Relaxed structures: Sn2ZnO2Cl2

In Sn2ZnO2Cl2, every Zn atom was replaced by Mg, Cu, Cd or Hg. Each began in the structure of Sn2ZnO2Cl2, and the atoms and the lattice relaxed within its symmetry.

Sn2ZnO2Cl2 (C2/m), relaxed in rVV10:
{"group": "C2/m", "cell": {"a": 11.674, "b": 3.711, "c": 7.679, "beta": 123.34}, "sites": [["Cl", "4i", 0.0716, 0.5, 0.285], ["O", "4i", 0.1873, 0, 0.0601], ["Sn", "4i", 0.185, 0, 0.7628], ["Zn", "2a", 0, 0, 0]]}

Sn2MgO2Cl2 (C2/m), relaxed in rVV10:
{"group": "C2/m", "cell": {"a": 12.023, "b": 3.645, "c": 7.79, "beta": 124.61}, "sites": [["Cl", "4i", 0.0744, 0.5, 0.2764], ["Mg", "2a", 0, 0, 0], ["O", "4i", 0.1874, 0, 0.0578], ["Sn", "4i", 0.1843, 0, 0.767]]}

Sn2CuO2Cl2 (C2/m), spin-polarized, unstable to distortion according to a learned potential, relaxed in rVV10:
{"group": "C2/m", "cell": {"a": 11.457, "b": 3.725, "c": 7.495, "beta": 122.82}, "sites": [["Cl", "4i", 0.0702, 0.5, 0.2906], ["Cu", "2a", 0, 0, 0], ["O", "4i", 0.1871, 0, 0.0627], ["Sn", "4i", 0.1863, 0, 0.7589]]}

Sn2CdO2Cl2 (C2/m), relaxed in rVV10:
{"group": "C2/m", "cell": {"a": 12.561, "b": 3.759, "c": 7.865, "beta": 125.59}, "sites": [["Cd", "2a", 0, 0, 0], ["Cl", "4i", 0.0781, 0.5, 0.2973], ["O", "4i", 0.2004, 0, 0.067], ["Sn", "4i", 0.1806, 0, 0.7661]]}

Sn2HgO2Cl2 (C2/m), unstable to distortion according to a learned potential, relaxed in rVV10:
{"group": "C2/m", "cell": {"a": 12.071, "b": 3.86, "c": 8.062, "beta": 125.4}, "sites": [["Cl", "4i", 0.0613, 0.5, 0.3239], ["Hg", "2a", 0, 0, 0], ["O", "4i", 0.1974, 0, 0.0622], ["Sn", "4i", 0.1744, 0, 0.7635]]}

Sn2CdO2Cl2 (C2/m), held on the lattice of Sn2ZnO2Cl2, relaxed in r2SCAN+rVV10:
{"group": "C2/m", "cell": {"a": 11.716, "b": 3.557, "c": 7.835, "beta": 124.19}, "sites": [["Cd", "2a", 0, 0, 0], ["Cl", "4i", 0.0869, 0.5, 0.2998], ["O", "4i", 0.2037, 0, 0.0672], ["Sn", "4i", 0.1756, 0, 0.7646]]}

Sn2CdO2Cl2 (C2/m), held on the lattice of Sn2ZnO2Cl2, relaxed in rVV10:
{"group": "C2/m", "cell": {"a": 11.675, "b": 3.711, "c": 7.679, "beta": 123.34}, "sites": [["Cd", "2a", 0, 0, 0], ["Cl", "4i", 0.0824, 0.5, 0.3085], ["O", "4i", 0.2052, 0, 0.0734], ["Sn", "4i", 0.1762, 0, 0.7569]]}
